Relaxed structures: BaIr2Sn2

Films of BaIr2Sn2 with (010) faces were cut to different thicknesses. Each has the bulk's composition, and bare surfaces. Indices refer to the conventional cell of the ordered crystal (Fddd). The in-plane lattice was held at the bulk's, and all atoms relaxed.

BaIr2Sn2 (Fddd), relaxed in PBEsol:
{"group": "Fddd", "origin": 2, "cell": {"a": 6.317, "b": 11.509, "c": 13.546}, "sites": [["Ba", "8b", 0.125, 0.125, 0.625], ["Ir", "16g", 0.125, 0.125, 0.0183], ["Sn", "16f", 0.125, 0.3146, 0.125]]}

BaIr2Sn2 (Fddd), relaxed in r2SCAN+D3(BJ):
{"group": "Fddd", "origin": 2, "cell": {"a": 6.413, "b": 11.453, "c": 13.59}, "sites": [["Ba", "8b", 0.125, 0.125, 0.625], ["Ir", "16g", 0.125, 0.125, 0.0154], ["Sn", "16f", 0.125, 0.3125, 0.125]]}

The (010) surface of BaIr2Sn2 (Fddd), 5.8 Å film, relaxed in r2SCAN:
10
Lattice="6.4845 0 0 -3.2423 6.7882 0 0 0 17.2672" pbc="T T F"
Sn -1.621 3.394 6.633
Ba 0 0 7.122
Sn 1.621 3.394 7.455
Ir 3.354 1.463 7.617
Ir -0.111 5.325 7.617
Ir 1.51 1.931 9.65
Ir 1.733 4.857 9.65
Sn 3.242 0 9.812
Ba -1.621 3.394 10.145
Sn 0 0 10.634

The (010) surface of BaIr2Sn2 (Fddd), 5.8 Å film, relaxed in PBEsol:
10
Lattice="6.3173 0 0 -3.1587 6.7732 0 0 0 17.2672" pbc="T T F"
Sn -1.579 3.387 6.695
Ba 0 0 7.088
Sn 1.579 3.387 7.323
Ir 3.238 1.367 7.666
Ir -0.08 5.406 7.666
Ir 1.5 2.019 9.601
Ir 1.659 4.754 9.601
Sn 3.159 0 9.945
Ba -1.579 3.387 10.18
Sn 0 0 10.572

The (010) surface of BaIr2Sn2 (Fddd), 5.8 Å film, relaxed in r2SCAN+D3(BJ):
10
Lattice="6.4127 0 0 -3.2064 6.7958 0 0 0 17.2672" pbc="T T F"
Sn -1.603 3.398 6.638
Ba 0 0 7.099
Sn 1.603 3.398 7.438
Ir 3.311 1.444 7.62
Ir -0.104 5.352 7.62
Ir 1.499 1.954 9.647
Ir 1.708 4.841 9.647
Sn 3.206 0 9.829
Ba -1.603 3.398 10.168
Sn 0 0 10.629

The (010) surface of BaIr2Sn2 (Fddd), 8.6 Å film, relaxed in r2SCAN:
15
Lattice="6.4845 0 0 -3.2423 6.7882 0 0 0 20.1444" pbc="T T F"
Sn -1.621 3.394 6.481
Ba 0 0 7.072
Ir 3.347 1.566 7.425
Ir -0.105 5.222 7.425
Sn 1.621 3.394 7.901
Sn 3.242 0 9.482
Ir 1.621 1.908 10.072
Ba -1.621 3.394 10.072
Ir 1.621 4.88 10.072
Sn 0 0 10.662
Sn 1.621 3.394 12.243
Ir -0.105 1.566 12.719
Ir 3.347 5.222 12.719
Ba 3.242 0 13.073
Sn -1.621 3.394 13.663

The (010) surface of BaIr2Sn2 (Fddd), 8.6 Å film, relaxed in PBEsol:
15
Lattice="6.3173 0 0 -3.1587 6.7732 0 0 0 20.1444" pbc="T T F"
Sn -1.579 3.387 6.643
Ba 0 0 7.046
Ir 3.246 1.369 7.365
Ir -0.087 5.404 7.365
Sn 1.579 3.387 7.814
Sn 3.159 0 9.571
Ir 1.579 1.994 10.072
Ba -1.579 3.387 10.072
Ir 1.579 4.779 10.072
Sn 0 0 10.573
Sn 1.579 3.387 12.33
Ir -0.087 1.369 12.779
Ir 3.246 5.404 12.779
Ba 3.159 0 13.098
Sn -1.579 3.387 13.502

The (010) surface of BaIr2Sn2 (Fddd), 8.6 Å film, relaxed in r2SCAN+D3(BJ):
15
Lattice="6.4127 0 0 -3.2064 6.7958 0 0 0 20.1444" pbc="T T F"
Sn -1.603 3.398 6.492
Ba 0 0 7.062
Ir 3.31 1.546 7.426
Ir -0.103 5.25 7.426
Sn 1.603 3.398 7.895
Sn 3.206 0 9.497
Ir 1.603 1.924 10.072
Ba -1.603 3.398 10.072
Ir 1.603 4.872 10.072
Sn 0 0 10.647
Sn 1.603 3.398 12.249
Ir -0.103 1.546 12.718
Ir 3.31 5.25 12.718
Ba 3.206 0 13.082
Sn -1.603 3.398 13.653

The (010) surface of BaIr2Sn2 (Fddd), 11.5 Å film, relaxed in r2SCAN:
20
Lattice="6.4845 0 0 -3.2423 6.7882 0 0 0 23.0216" pbc="T T F"
Sn -1.621 3.394 6.422
Ba 0 0 7.164
Ir 3.371 1.576 7.449
Ir -0.129 5.212 7.449
Sn 1.621 3.394 7.876
Sn 3.242 0 9.499
Ba -1.621 3.394 9.925
Ir 1.57 1.901 10.049
Ir 1.673 4.888 10.049
Sn 0 0 10.82
Sn 1.621 3.394 12.202
Ir 0.052 1.493 12.973
Ir 3.191 5.295 12.973
Ba 3.242 0 13.096
Sn -1.621 3.394 13.523
Sn 0 0 15.145
Ir 4.734 1.818 15.573
Ir -1.492 4.971 15.573
Ba 1.621 3.394 15.857
Sn 3.242 0 16.6

The (010) surface of BaIr2Sn2 (Fddd), 11.5 Å film, relaxed in PBEsol:
20
Lattice="6.3173 0 0 -3.1587 6.7732 0 0 0 23.0216" pbc="T T F"
Sn -1.579 3.387 6.495
Ba 0 0 7.224
Ir 3.271 1.443 7.424
Ir -0.112 5.33 7.424
Sn 1.579 3.387 7.782
Sn 3.159 0 9.574
Ba -1.579 3.387 9.932
Ir 1.518 1.958 10.001
Ir 1.64 4.816 10.001
Sn 0 0 10.812
Sn 1.579 3.387 12.209
Ir 0.061 1.429 13.021
Ir 3.098 5.344 13.021
Ba 3.159 0 13.089
Sn -1.579 3.387 13.447
Sn 0 0 15.24
Ir 4.626 1.943 15.597
Ir -1.467 4.83 15.597
Ba 1.579 3.387 15.798
Sn 3.159 0 16.527

The (010) surface of BaIr2Sn2 (Fddd), 11.5 Å film, relaxed in r2SCAN+D3(BJ):
20
Lattice="6.4127 0 0 -3.2064 6.7958 0 0 0 23.0216" pbc="T T F"
Sn -1.603 3.398 6.438
Ba 0 0 7.164
Ir 3.334 1.562 7.46
Ir -0.128 5.234 7.46
Sn 1.603 3.398 7.879
Sn 3.206 0 9.519
Ba -1.603 3.398 9.936
Ir 1.553 1.915 10.057
Ir 1.653 4.881 10.057
Sn 0 0 10.809
Sn 1.603 3.398 12.213
Ir 0.05 1.483 12.965
Ir 3.156 5.313 12.965
Ba 3.206 0 13.086
Sn -1.603 3.398 13.503
Sn 0 0 15.143
Ir 4.682 1.836 15.561
Ir -1.476 4.959 15.561
Ba 1.603 3.398 15.857
Sn 3.206 0 16.584
